Relaxed structures: KH

Films of KH with (001) faces were cut to different thicknesses. Each has the bulk's composition, and bare surfaces. The in-plane lattice was held at the bulk's, and all atoms relaxed.

The (001) surface of KH (Fm-3m), 5.6 Å film, relaxed in PBEsol (VASP) (doubtful):
4
Lattice="3.9627 0 0 0 3.9627 0 0 0 15.8021" pbc="T T F"
H 0 0 6.545
K 1.981 1.981 6.495
K 0 0 9.307
H 1.981 1.981 9.257

The (001) surface of KH (Fm-3m), 11.2 Å film, relaxed in PBEsol (VASP) (doubtful):
8
Lattice="3.9627 0 0 0 3.9627 0 0 0 21.4062" pbc="T T F"
H 0 0 6.529
K 1.981 1.981 6.495
K 0 0 9.305
H 1.981 1.981 9.287
H 0 0 12.119
K 1.981 1.981 12.102
K 0 0 14.911
H 1.981 1.981 14.878

The (001) surface of KH (Fm-3m), 16.8 Å film, relaxed in PBEsol (VASP) (doubtful):
12
Lattice="3.9627 0 0 0 3.9627 0 0 0 27.0103" pbc="T T F"
H 0 0 6.522
K 1.981 1.981 6.49
K 0 0 9.299
H 1.981 1.981 9.284
H 0 0 12.105
K 1.981 1.981 12.101
K 0 0 14.91
H 1.981 1.981 14.906
H 0 0 17.726
K 1.981 1.981 17.711
K 0 0 20.521
H 1.981 1.981 20.488

The (001) surface of KH (Fm-3m), 22.4 Å film, relaxed in PBEsol (VASP):
16
Lattice="3.9627 0 0 0 3.9627 0 0 0 32.6145" pbc="T T F"
H 0 0 6.519
K 1.981 1.981 6.487
K 0 0 9.296
H 1.981 1.981 9.281
H 0 0 12.1
K 1.981 1.981 12.097
K 0 0 14.904
H 1.981 1.981 14.904
H 0 0 17.711
K 1.981 1.981 17.71
K 0 0 20.517
H 1.981 1.981 20.514
H 0 0 23.333
K 1.981 1.981 23.319
K 0 0 26.127
H 1.981 1.981 26.095
